Relaxed structures: Cs2Pb2Cl5Br

Shear strain was applied to Cs2Pb2Cl5Br between [010] and [100]. The strain is the decrease of the right angle between them, in hundredths of a radian. Indices refer to the conventional cell of the ordered crystal (Cmmm). Only the atoms relaxed in the strained cells.

Cs2Pb2Cl5Br (Cmmm), +1.5% shear strain between [010] and [100], relaxed in PBEsol (Quantum ESPRESSO):
{"group": "P2/m", "cell": {"a": 8.013, "b": 5.597, "c": 8.134, "beta": 91.55}, "sites": [["Br", "1h", 0.5, 0.5, 0.5], ["Cl", "1b", 0, 0.5, 0], ["Cl", "1e", 0.5, 0.5, 0], ["Cl", "1f", 0, 0.5, 0.5], ["Cl", "2m", 0.2195, 0, 0.7849], ["Cs", "2m", 0.2317, 0, 0.2244], ["Pb", "2n", 0.2446, 0.5, 0.7546]]}

Cs2Pb2Cl5Br (Cmmm), +3% shear strain between [010] and [100], relaxed in PBEsol (Quantum ESPRESSO):
{"group": "P2/m", "cell": {"a": 7.952, "b": 5.597, "c": 8.195, "beta": 91.55}, "sites": [["Br", "1h", 0.5, 0.5, 0.5], ["Cl", "1b", 0, 0.5, 0], ["Cl", "1e", 0.5, 0.5, 0], ["Cl", "1f", 0, 0.5, 0.5], ["Cl", "2m", 0.2219, 0, 0.7861], ["Cs", "2m", 0.2353, 0, 0.2214], ["Pb", "2n", 0.2442, 0.5, 0.7542]]}

Cs2Pb2Cl5Br (Cmmm), +4.5% shear strain between [010] and [100], relaxed in PBEsol (Quantum ESPRESSO):
{"group": "P2/m", "cell": {"a": 7.892, "b": 5.597, "c": 8.255, "beta": 91.55}, "sites": [["Br", "1h", 0.5, 0.5, 0.5], ["Cl", "1b", 0, 0.5, 0], ["Cl", "1e", 0.5, 0.5, 0], ["Cl", "1f", 0, 0.5, 0.5], ["Cl", "2m", 0.2254, 0, 0.7876], ["Cs", "2m", 0.2398, 0, 0.2183], ["Pb", "2n", 0.2438, 0.5, 0.7538]]}
